Ca2CuAs (Amm2)

This crystal was built from Ca2ZnAs (Amm2) by replacing Zn by Cu.

Method
r2SCAN: meta-GGA DFT (our DFT code), gave the structure
PBEsol: plane-wave DFT (our DFT code), relaxed for itself

Computing times, on virtual CPUs of a shared AMD EPYC server
Method | k-points | One run
r2SCAN (our DFT code) | 10×10×10 | 94 s on 1 CPU
PBEsol (our DFT code) | 10×10×10 | 63 s on 1 CPU
r2SCAN-L (VASP) | 10×10×10 | not given
LAK (VASP) | 10×10×10 | not given
HSE06 (our DFT code) | 10×10×10 | 76 s on 8 CPUs
One run is the wall time to compute the 4-atom cell from scratch, at fixed geometry with those k-points, plus any analysis of its bands, orbitals and charges, which differs between methods.

The plasma energy is the unscreened one, from the bands' slopes on the Fermi surface, which was sampled on a fine grid of its own, and not on the k-mesh. It is not the plasmon's energy, which is shifted by transitions between bands. Among metals that have been measured, Drude fits to optical data mostly come within 10% of such values for simple and noble metals. They are up to about 40% lower for transition metals and their compounds, and lower still for strongly correlated ones. The mean over directions is a root mean square. The product ρλ of resistivity and mean free path follows from the Fermi surface alone, which was sampled on a fine grid of its own, and not on the k-mesh. It assumes one mean free path λ for all electrons, and gives neither ρ nor λ by itself. The smaller it is, the less resistivity a thin film's or wire's surfaces add. As a guide to real films it is rough: among metals that have been measured, fits to resistivity against thickness match it for some, and are larger for most, at times tenfold. The mean over directions is a harmonic one.

Structure
The crystal is orthorhombic (Amm2). Its primitive cell in POSCAR format:
Ca2CuAs
1.0
4.1831 0 0
0 2.064 5.4502
0 -2.064 5.4502
Ca Cu As
2 1 1
Direct
0 0.0006 0.0006
0.5 0.72 0.72
0 0.2962 0.2962
0.5 0.4314 0.4314

Stability
At 0 K, r2SCAN finds no imaginary vibration in a supercell of 108 atoms.

Properties
Property | Method and value
Formation energy (eV/atom) | r2SCAN gives −0.777, PBEsol gives −0.676
Volume per atom (Å³) | r2SCAN gives 23.53, PBEsol gives 22.87
Drude plasma energy (mean over directions), in eV | r2SCAN gives 1.56, PBEsol gives 1.83
Resistivity times mean free path, ρλ (mean over directions), in 10⁻¹⁶ Ω m² | r2SCAN gives 50.5, PBEsol gives 40.7

It has no band gap in r2SCAN. It has none in HSE06 either.